Relaxed structures: Pb3Ge3WO12

In Pb3Ge3WO12, every Ge atom was replaced by Si, Ti or Sn. Each began in the structure of Pb3Ge3WO12, and the atoms and the lattice relaxed within its symmetry.

Pb3Si3WO12 (R3), held on the lattice of Pb3Ge3WO12, relaxed in PBEsol (VASP):
{"group": "R3", "cell": {"a": 11.418, "c": 8.643}, "sites": [["O", "9b", 0.0043, 0.1432, 0.1175], ["O", "9b", 0.0317, 0.2852, 0.3875], ["O", "9b", 0.1394, 0.1274, 0.3662], ["O", "9b", 0.1552, 0.1145, 0.858], ["Pb", "9b", 0.0226, 0.4782, 0.311], ["Si", "9b", 0.0132, 0.1494, 0.3069], ["W", "3a", 0, 0, 0.959]]}
